Relaxed structures: SnSi2O6

A uniaxial stress strained SnSi2O6 along [001]. Positive strain is tensile. Indices refer to the conventional cell of the ordered crystal (C2). The atoms and the rest of the lattice relaxed, so that the only stress is the imposed one.

SnSi2O6 (C2), -2% uniaxial strain along [001], relaxed in PBEsol (VASP):
{"group": "C2", "cell": {"a": 9.306, "b": 4.866, "c": 5.573, "beta": 90.75}, "sites": [["O", "4c", 0.0717, 0.313, 0.7487], ["O", "4c", 0.1502, 0.7829, 0.1311], ["O", "4c", 0.2276, 0.9028, 0.5819], ["Si", "4c", 0.2302, 0.2268, 0.6578], ["Sn", "2a", 0, 0.5489, 0]]}

SnSi2O6 (C2), -1% uniaxial strain along [001], relaxed in PBEsol (VASP):
{"group": "C2", "cell": {"a": 9.253, "b": 4.867, "c": 5.63, "beta": 90.73}, "sites": [["O", "4c", 0.0708, 0.3138, 0.7483], ["O", "4c", 0.1505, 0.7809, 0.132], ["O", "4c", 0.2268, 0.9044, 0.5793], ["Si", "4c", 0.2301, 0.2274, 0.6571], ["Sn", "2a", 0, 0.5471, 0]]}

SnSi2O6 (C2), +1% uniaxial strain along [001], relaxed in PBEsol (VASP):
{"group": "C2", "cell": {"a": 9.151, "b": 4.872, "c": 5.744, "beta": 90.73}, "sites": [["O", "4c", 0.0694, 0.315, 0.7478], ["O", "4c", 0.1507, 0.7766, 0.1338], ["O", "4c", 0.2253, 0.9082, 0.5737], ["Si", "4c", 0.2302, 0.2287, 0.6558], ["Sn", "2a", 0, 0.5429, 0]]}

SnSi2O6 (C2), +2% uniaxial strain along [001], relaxed in PBEsol (VASP):
{"group": "C2", "cell": {"a": 9.102, "b": 4.875, "c": 5.8, "beta": 90.74}, "sites": [["O", "4c", 0.0688, 0.3156, 0.7477], ["O", "4c", 0.1507, 0.7743, 0.1348], ["O", "4c", 0.2246, 0.9104, 0.5708], ["Si", "4c", 0.2302, 0.2295, 0.6552], ["Sn", "2a", 0, 0.5405, 0]]}

SnSi2O6 (C2), +2% uniaxial strain along [001], other dimensions held, relaxed in PBEsol (VASP):
{"group": "C2", "cell": {"a": 9.199, "b": 4.87, "c": 5.8, "beta": 90.74}, "sites": [["O", "4c", 0.0722, 0.3152, 0.7508], ["O", "4c", 0.1487, 0.7742, 0.1369], ["O", "4c", 0.2257, 0.9105, 0.5713], ["Si", "4c", 0.2315, 0.2298, 0.656], ["Sn", "2a", 0, 0.5406, 0]]}
